Relaxed structures: Bi2Sb2As3Br3

A uniaxial stress strained Bi2Sb2As3Br3 along [010]. Positive strain is tensile. Indices refer to the conventional cell of the ordered crystal (Cm). The atoms and the rest of the lattice relaxed, so that the only stress is the imposed one.

Bi2Sb2As3Br3 (Cm), -1.2% uniaxial strain along [010], relaxed in PBE+D3(BJ) (VASP):
{"group": "Cm", "cell": {"a": 15.281, "b": 4.004, "c": 9.209, "beta": 90.92}, "sites": [["As", "2a", 0.172, 0.5, 0.1957], ["As", "2a", 0.3161, 0.5, 0.3387], ["As", "2a", 0.4956, 0, 0.5481], ["Bi", "2a", 0.3838, 0.5, 0.6442], ["Bi", "2a", 0.4128, 0, 0.1978], ["Br", "2a", 0.0184, 0, 0.9221], ["Br", "2a", 0.2031, 0, 0.6083], ["Br", "2a", 0.2995, 0, 0.9491], ["Sb", "2a", 0.0821, 0, 0.321], ["Sb", "2a", 0.1166, 0.5, 0.7749]]}

Bi2Sb2As3Br3 (Cm), -2.4% uniaxial strain along [010], relaxed in PBE+D3(BJ) (VASP):
{"group": "Cm", "cell": {"a": 15.38, "b": 3.956, "c": 9.236, "beta": 91.1}, "sites": [["As", "2a", 0.1719, 0.5, 0.1956], ["As", "2a", 0.3152, 0.5, 0.3401], ["As", "2a", 0.4969, 0, 0.5486], ["Bi", "2a", 0.3849, 0.5, 0.6441], ["Bi", "2a", 0.4113, 0, 0.1978], ["Br", "2a", 0.0184, 0, 0.9227], ["Br", "2a", 0.2034, 0, 0.6069], ["Br", "2a", 0.2993, 0, 0.9491], ["Sb", "2a", 0.0816, 0, 0.3198], ["Sb", "2a", 0.1172, 0.5, 0.7753]]}

Bi2Sb2As3Br3 (Cm), -3.6% uniaxial strain along [010], relaxed in PBE+D3(BJ) (VASP):
{"group": "Cm", "cell": {"a": 15.471, "b": 3.907, "c": 9.263, "beta": 91.31}, "sites": [["As", "2a", 0.1718, 0.5, 0.1958], ["As", "2a", 0.3144, 0.5, 0.3413], ["As", "2a", 0.4982, 0, 0.5492], ["Bi", "2a", 0.386, 0.5, 0.6442], ["Bi", "2a", 0.4099, 0, 0.1975], ["Br", "2a", 0.0184, 0, 0.9236], ["Br", "2a", 0.2038, 0, 0.6052], ["Br", "2a", 0.2987, 0, 0.9488], ["Sb", "2a", 0.0809, 0, 0.3188], ["Sb", "2a", 0.1179, 0.5, 0.7756]]}

Bi2Sb2As3Br3 (Cm), -3.6% uniaxial strain along [010], other dimensions held, relaxed in PBE+D3(BJ) (VASP):
{"group": "Cm", "cell": {"a": 15.183, "b": 3.907, "c": 9.179, "beta": 90.71}, "sites": [["As", "2a", 0.1728, 0.5, 0.1936], ["As", "2a", 0.315, 0.5, 0.3416], ["As", "2a", 0.4979, 0, 0.5508], ["Bi", "2a", 0.3845, 0.5, 0.65], ["Bi", "2a", 0.4118, 0, 0.1955], ["Br", "2a", 0.0177, 0, 0.927], ["Br", "2a", 0.2049, 0, 0.6], ["Br", "2a", 0.296, 0, 0.9454], ["Sb", "2a", 0.0801, 0, 0.3198], ["Sb", "2a", 0.1194, 0.5, 0.776]]}
